Relaxed structures: PbSe

Films of PbSe with (11-20) faces were cut to different thicknesses. Each has the bulk's composition, and bare surfaces. The in-plane lattice was held at the bulk's, and all atoms relaxed.

The (11-20) surface of PbSe (P63/mmc), 4.2 Å film, relaxed in r2SCAN:
8
Lattice="7.5579 0 0 0 7.4003 0 0 0 15.1064" pbc="T T F"
Se 5.764 1.187 6.61
Se 1.985 6.214 6.61
Pb 0.096 3.7 6.746
Pb 3.875 3.7 6.746
Pb 0.096 0 8.36
Pb 3.875 0 8.36
Se 1.985 2.514 8.497
Se 5.764 4.887 8.497

The (11-20) surface of PbSe (P63/mmc), 4.2 Å film, relaxed in PBEsol:
8
Lattice="7.4836 0 0 0 7.2969 0 0 0 15.1064" pbc="T T F"
Se 5.708 1.192 6.592
Se 1.966 6.105 6.592
Pb 0.095 3.648 6.761
Pb 3.837 3.648 6.761
Pb 0.095 0 8.346
Pb 3.837 0 8.346
Se 1.966 2.456 8.515
Se 5.708 4.84 8.515

The (11-20) surface of PbSe (P63/mmc), 6.3 Å film, relaxed in r2SCAN:
12
Lattice="7.5579 0 0 0 7.4003 0 0 0 17.2128" pbc="T T F"
Se 5.764 1.391 6.632
Pb 0.096 3.7 6.649
Pb 3.875 3.7 6.649
Se 1.985 6.009 6.632
Pb 0.096 0 8.606
Pb 3.875 0 8.606
Se 1.985 2.47 8.606
Se 5.764 4.93 8.606
Se 5.764 1.391 10.581
Pb 0.096 3.7 10.564
Pb 3.875 3.7 10.564
Se 1.985 6.009 10.581

The (11-20) surface of PbSe (P63/mmc), 6.3 Å film, relaxed in PBEsol:
12
Lattice="7.4836 0 0 0 7.2969 0 0 0 17.2128" pbc="T T F"
Se 5.708 1.36 6.656
Pb 0.095 3.648 6.678
Pb 3.837 3.648 6.678
Se 1.966 5.937 6.656
Pb 0.095 0 8.606
Pb 3.837 0 8.606
Se 1.966 2.408 8.606
Se 5.708 4.889 8.606
Pb 0.095 3.648 10.534
Pb 3.837 3.648 10.534
Se 5.708 1.36 10.556
Se 1.966 5.937 10.556

The (11-20) surface of PbSe (P63/mmc), 8.4 Å film, relaxed in r2SCAN:
16
Lattice="7.5579 0 0 0 7.4003 0 0 0 19.3193" pbc="T T F"
Se 5.764 1.267 6.503
Se 1.985 6.134 6.503
Pb 0.096 3.7 6.584
Pb 3.875 3.7 6.584
Pb 0.096 0 8.285
Pb 3.875 0 8.285
Se 1.985 2.529 8.393
Se 5.764 4.872 8.393
Se 5.764 1.171 10.926
Se 1.985 6.229 10.926
Pb 0.096 3.7 11.035
Pb 3.875 3.7 11.035
Pb 0.096 0 12.736
Pb 3.875 0 12.736
Se 1.985 2.433 12.817
Se 5.764 4.967 12.817

The (11-20) surface of PbSe (P63/mmc), 8.4 Å film, relaxed in PBEsol:
16
Lattice="7.4836 0 0 0 7.2969 0 0 0 19.3193" pbc="T T F"
Se 5.708 1.267 6.562
Se 1.966 6.03 6.562
Pb 0.095 3.648 6.652
Pb 3.837 3.648 6.652
Pb 0.095 0 8.355
Pb 3.837 0 8.355
Se 1.966 2.486 8.479
Se 5.708 4.811 8.479
Se 5.708 1.162 10.84
Se 1.966 6.135 10.84
Pb 0.095 3.648 10.964
Pb 3.837 3.648 10.964
Pb 0.095 0 12.667
Pb 3.837 0 12.667
Se 1.966 2.382 12.757
Se 5.708 4.915 12.757
